Relaxed structures: BaHfS3

In BaHfS3, every Hf atom was replaced by Ti, Zr or Sn. Each began in the structure of BaHfS3, and the atoms and the lattice relaxed within its symmetry.

BaHfS3 (R-3c), relaxed in r2SCAN+D3(BJ)-ATM (our DFT code):
{"group": "R-3c", "cell": {"a": 7.071, "c": 16.929}, "sites": [["Ba", "6a", 0, 0, 0.25], ["Hf", "6b", 0, 0, 0], ["S", "18e", 0, 0.4459, 0.25]]}

BaHfS3 (R-3c), relaxed in MS1 (VASP):
{"group": "R-3c", "cell": {"a": 7.095, "c": 17.028}, "sites": [["Ba", "6a", 0, 0, 0.25], ["Hf", "6b", 0, 0, 0], ["S", "18e", 0, 0.4462, 0.25]]}

BaHfS3 (R-3c), relaxed in vdW-DF-C09 (SIESTA):
{"group": "R-3c", "cell": {"a": 7.048, "c": 16.803}, "sites": [["Ba", "6a", 0, 0, 0.25], ["Hf", "6b", 0, 0, 0], ["S", "18e", 0, 0.4456, 0.25]]}

BaTiS3 (R-3c), unstable to distortion according to a learned potential, relaxed in PBEsol (our DFT code):
{"group": "R-3c", "cell": {"a": 6.77, "c": 16.275}, "sites": [["Ba", "6a", 0, 0, 0.25], ["S", "18e", 0, 0.462, 0.25], ["Ti", "6b", 0, 0, 0]]}

BaTiS3 (R-3c), unstable to distortion according to a learned potential, relaxed in r2SCAN (our DFT code):
{"group": "R-3c", "cell": {"a": 6.848, "c": 16.538}, "sites": [["Ba", "6a", 0, 0, 0.25], ["S", "18e", 0, 0.464, 0.25], ["Ti", "6b", 0, 0, 0]]}

BaTiS3 (R-3c), unstable to distortion according to a learned potential, relaxed in r2SCAN+D3(BJ)-ATM (our DFT code):
{"group": "R-3c", "cell": {"a": 6.822, "c": 16.462}, "sites": [["Ba", "6a", 0, 0, 0.25], ["S", "18e", 0, 0.4636, 0.25], ["Ti", "6b", 0, 0, 0]]}

BaTiS3 (R-3c), unstable to distortion according to a learned potential, relaxed in MS1 (VASP):
{"group": "R-3c", "cell": {"a": 6.88, "c": 16.588}, "sites": [["Ba", "6a", 0, 0, 0.25], ["S", "18e", 0, 0.4596, 0.25], ["Ti", "6b", 0, 0, 0]]}

BaTiS3 (R-3c), unstable to distortion according to a learned potential, relaxed in vdW-DF-C09 (SIESTA):
{"group": "R-3c", "cell": {"a": 6.792, "c": 16.402}, "sites": [["Ba", "6a", 0, 0, 0.25], ["S", "18e", 0, 0.4662, 0.25], ["Ti", "6b", 0, 0, 0]]}

BaZrS3 (R-3c), relaxed in PBEsol (our DFT code):
{"group": "R-3c", "cell": {"a": 7.078, "c": 16.826}, "sites": [["Ba", "6a", 0, 0, 0.25], ["S", "18e", 0, 0.44, 0.25], ["Zr", "6b", 0, 0, 0]]}

BaZrS3 (R-3c), relaxed in r2SCAN (our DFT code):
{"group": "R-3c", "cell": {"a": 7.147, "c": 17.096}, "sites": [["Ba", "6a", 0, 0, 0.25], ["S", "18e", 0, 0.4431, 0.25], ["Zr", "6b", 0, 0, 0]]}

BaZrS3 (R-3c), relaxed in r2SCAN+D3(BJ)-ATM (our DFT code):
{"group": "R-3c", "cell": {"a": 7.125, "c": 17.011}, "sites": [["Ba", "6a", 0, 0, 0.25], ["S", "18e", 0, 0.4422, 0.25], ["Zr", "6b", 0, 0, 0]]}

BaZrS3 (R-3c), relaxed in MS1 (VASP):
{"group": "R-3c", "cell": {"a": 7.166, "c": 17.159}, "sites": [["Ba", "6a", 0, 0, 0.25], ["S", "18e", 0, 0.4415, 0.25], ["Zr", "6b", 0, 0, 0]]}

BaZrS3 (R-3c), relaxed in vdW-DF-C09 (SIESTA):
{"group": "R-3c", "cell": {"a": 7.101, "c": 16.875}, "sites": [["Ba", "6a", 0, 0, 0.25], ["S", "18e", 0, 0.4424, 0.25], ["Zr", "6b", 0, 0, 0]]}

BaSnS3 (R-3c), relaxed in PBEsol (our DFT code):
{"group": "R-3c", "cell": {"a": 7.241, "c": 16.371}, "sites": [["Ba", "6a", 0, 0, 0.25], ["S", "18e", 0, 0.4241, 0.25], ["Sn", "6b", 0, 0, 0]]}

BaSnS3 (R-3c), relaxed in r2SCAN (our DFT code):
{"group": "R-3c", "cell": {"a": 7.261, "c": 16.689}, "sites": [["Ba", "6a", 0, 0, 0.25], ["S", "18e", 0, 0.4285, 0.25], ["Sn", "6b", 0, 0, 0]]}

BaSnS3 (R-3c), relaxed in r2SCAN+D3(BJ)-ATM (our DFT code):
{"group": "R-3c", "cell": {"a": 7.235, "c": 16.597}, "sites": [["Ba", "6a", 0, 0, 0.25], ["S", "18e", 0, 0.4282, 0.25], ["Sn", "6b", 0, 0, 0]]}

BaSnS3 (R-3c), relaxed in MS1 (VASP):
{"group": "R-3c", "cell": {"a": 7.281, "c": 16.742}, "sites": [["Ba", "6a", 0, 0, 0.25], ["S", "18e", 0, 0.4272, 0.25], ["Sn", "6b", 0, 0, 0]]}

BaSnS3 (R-3c), relaxed in vdW-DF-C09 (SIESTA):
{"group": "R-3c", "cell": {"a": 7.345, "c": 16.368}, "sites": [["Ba", "6a", 0, 0, 0.25], ["S", "18e", 0, 0.4204, 0.25], ["Sn", "6b", 0, 0, 0]]}

BaTiS3 (R-3c), held on the lattice of BaHfS3, relaxed in HSE06 (our DFT code):
{"group": "R-3c", "cell": {"a": 7.088, "c": 16.984}, "sites": [["Ba", "6a", 0, 0, 0.25], ["S", "18e", 0, 0.462, 0.25], ["Ti", "6b", 0, 0, 0]]}

BaTiS3 (R-3c), held on the lattice of BaHfS3, relaxed in PBEsol (our DFT code):
{"group": "R-3c", "cell": {"a": 7.032, "c": 16.755}, "sites": [["Ba", "6a", 0, 0, 0.25], ["S", "18e", 0, 0.4606, 0.25], ["Ti", "6b", 0, 0, 0]]}

BaTiS3 (R-3c), held on the lattice of BaHfS3, relaxed in r2SCAN (our DFT code):
{"group": "R-3c", "cell": {"a": 7.092, "c": 17.006}, "sites": [["Ba", "6a", 0, 0, 0.25], ["S", "18e", 0, 0.4627, 0.25], ["Ti", "6b", 0, 0, 0]]}

BaTiS3 (R-3c), held on the lattice of BaHfS3, relaxed in r2SCAN+D3(BJ)-ATM (our DFT code):
{"group": "R-3c", "cell": {"a": 7.071, "c": 16.929}, "sites": [["Ba", "6a", 0, 0, 0.25], ["S", "18e", 0, 0.4622, 0.25], ["Ti", "6b", 0, 0, 0]]}

BaTiS3 (R-3c), held on the lattice of BaHfS3, relaxed in MS1 (VASP):
{"group": "R-3c", "cell": {"a": 7.095, "c": 17.028}, "sites": [["Ba", "6a", 0, 0, 0.25], ["S", "18e", 0, 0.4583, 0.25], ["Ti", "6b", 0, 0, 0]]}

BaTiS3 (R-3c), held on the lattice of BaHfS3, relaxed in vdW-DF-C09 (SIESTA):
{"group": "R-3c", "cell": {"a": 7.048, "c": 16.803}, "sites": [["Ba", "6a", 0, 0, 0.25], ["S", "18e", 0, 0.4628, 0.25], ["Ti", "6b", 0, 0, 0]]}
